Relaxed structures: SnPbS2

Shear strain was applied to SnPbS2 between [110] and [001]. The strain is the decrease of the right angle between them, in hundredths of a radian. Indices refer to the conventional cell of the ordered crystal (P4/mmm). On the cubic axes of the simpler crystal in which Sn and Pb aren't told apart, [001] is of the type <100> and [110] is of the type <100>. Only the atoms relaxed in the strained cells.

SnPbS2 (P4/mmm), relaxed in revPBE (ABINIT):
{"group": "P4/mmm", "cell": {"a": 4.237, "c": 5.986}, "sites": [["Pb", "1d", 0.5, 0.5, 0.5], ["S", "1b", 0, 0, 0.5], ["S", "1c", 0.5, 0.5, 0], ["Sn", "1a", 0, 0, 0]]}

SnPbS2 (P4/mmm), relaxed in PBE (CP2K):
{"group": "P4/mmm", "cell": {"a": 4.214, "c": 5.953}, "sites": [["Pb", "1d", 0.5, 0.5, 0.5], ["S", "1b", 0, 0, 0.5], ["S", "1c", 0.5, 0.5, 0], ["Sn", "1a", 0, 0, 0]]}

SnPbS2 (P4/mmm), +1.5% shear strain between [110] and [001], relaxed in PBEsol (VASP):
{"group": "C2/m", "cell": {"a": 5.828, "b": 5.828, "c": 5.825, "beta": 90.86}, "sites": [["Pb", "2d", 0, 0.5, 0.5], ["S", "2b", 0, 0.5, 0], ["S", "2c", 0, 0, 0.5], ["Sn", "2a", 0, 0, 0]]}

SnPbS2 (P4/mmm), +1.5% shear strain between [110] and [001], relaxed in revPBE (ABINIT):
{"group": "C2/m", "cell": {"a": 5.991, "b": 5.991, "c": 5.988, "beta": 90.86}, "sites": [["Pb", "2d", 0, 0.5, 0.5], ["S", "2b", 0, 0.5, 0], ["S", "2c", 0, 0, 0.5], ["Sn", "2a", 0, 0, 0]]}

SnPbS2 (P4/mmm), +3% shear strain between [110] and [001], relaxed in PBEsol (VASP):
{"group": "C2/m", "cell": {"a": 5.829, "b": 5.828, "c": 5.826, "beta": 91.72}, "sites": [["Pb", "2d", 0, 0.5, 0.5], ["S", "2b", 0, 0.5, 0], ["S", "2c", 0, 0, 0.5], ["Sn", "2a", 0, 0, 0]]}

SnPbS2 (P4/mmm), +3% shear strain between [110] and [001], relaxed in revPBE (ABINIT):
{"group": "C2/m", "cell": {"a": 5.992, "b": 5.991, "c": 5.988, "beta": 91.72}, "sites": [["Pb", "2d", 0, 0.5, 0.5], ["S", "2b", 0, 0.5, 0], ["S", "2c", 0, 0, 0.5], ["Sn", "2a", 0, 0, 0]]}

SnPbS2 (P4/mmm), +4.5% shear strain between [110] and [001], relaxed in PBEsol (VASP):
{"group": "C2/m", "cell": {"a": 5.83, "b": 5.828, "c": 5.826, "beta": 92.58}, "sites": [["Pb", "2d", 0, 0.5, 0.5], ["S", "2b", 0, 0.5, 0], ["S", "2c", 0, 0, 0.5], ["Sn", "2a", 0, 0, 0]]}

SnPbS2 (P4/mmm), +4.5% shear strain between [110] and [001], relaxed in revPBE (ABINIT):
{"group": "C2/m", "cell": {"a": 5.992, "b": 5.991, "c": 5.989, "beta": 92.58}, "sites": [["Pb", "2d", 0, 0.5, 0.5], ["S", "2b", 0, 0.5, 0], ["S", "2c", 0, 0, 0.5], ["Sn", "2a", 0, 0, 0]]}

SnPbS2 (P4/mmm), +4.5% shear strain between [110] and [001], relaxed in r2SCAN (VASP):
{"group": "C2/m", "cell": {"a": 5.901, "b": 5.9, "c": 5.896, "beta": 92.58}, "sites": [["Pb", "2d", 0, 0.5, 0.5], ["S", "2b", 0, 0.5, 0], ["S", "2c", 0, 0, 0.5], ["Sn", "2a", 0, 0, 0]]}

SnPbS2 (P4/mmm), +4.5% shear strain between [110] and [001], relaxed in PBE (CP2K):
{"group": "C2/m", "cell": {"a": 5.961, "b": 5.959, "c": 5.956, "beta": 92.58}, "sites": [["Pb", "2d", 0, 0.5, 0.5], ["S", "2b", 0, 0.5, 0], ["S", "2c", 0, 0, 0.5], ["Sn", "2a", 0, 0, 0]]}
